Relaxed structures: Ir2RhPt

In Ir2RhPt, every Pt atom was replaced by Cu, Zn or Ag. Each began in the structure of Ir2RhPt, and the atoms and the lattice relaxed within its symmetry.

Ir2RhPt (Pmm2), relaxed in PBEsol:
{"group": "Pmm2", "cell": {"a": 2.716, "b": 3.829, "c": 5.436}, "sites": [["Ir", "1a", 0, 0, 0.4865], ["Ir", "1d", 0.5, 0.5, 0.2469], ["Pt", "1d", 0.5, 0.5, 0.745], ["Rh", "1a", 0, 0, 0.9993]]}

Ir2RhPt (Pmm2), relaxed in r2SCAN+SOC:
{"group": "Pmm2", "cell": {"a": 2.728, "b": 3.85, "c": 5.461}, "sites": [["Ir", "1a", 0, 0, 0.4865], ["Ir", "1d", 0.5, 0.5, 0.247], ["Pt", "1d", 0.5, 0.5, 0.745], ["Rh", "1a", 0, 0, 0.9992]]}

Ir2RhAg (Pmm2), relaxed in PBEsol:
{"group": "Pmm2", "cell": {"a": 2.724, "b": 3.81, "c": 5.581}, "sites": [["Ag", "1d", 0.5, 0.5, 0.7474], ["Ir", "1a", 0, 0, 0.476], ["Ir", "1d", 0.5, 0.5, 0.2493], ["Rh", "1a", 0, 0, 0.005]]}

Ir2RhAg (Pmm2), relaxed in r2SCAN+SOC:
{"group": "Pmm2", "cell": {"a": 2.734, "b": 3.828, "c": 5.648}, "sites": [["Ag", "1d", 0.5, 0.5, 0.7478], ["Ir", "1a", 0, 0, 0.4734], ["Ir", "1d", 0.5, 0.5, 0.2502], ["Rh", "1a", 0, 0, 0.0063]]}

Ir2RhCu (Pmm2), held on the lattice of Ir2RhPt, relaxed in r2SCAN:
{"group": "Pmm2", "cell": {"a": 2.728, "b": 3.845, "c": 5.464}, "sites": [["Cu", "1d", 0.5, 0.5, 0.7458], ["Ir", "1a", 0, 0, 0.4907], ["Ir", "1d", 0.5, 0.5, 0.2505], ["Rh", "1a", 0, 0, 0.9907]]}
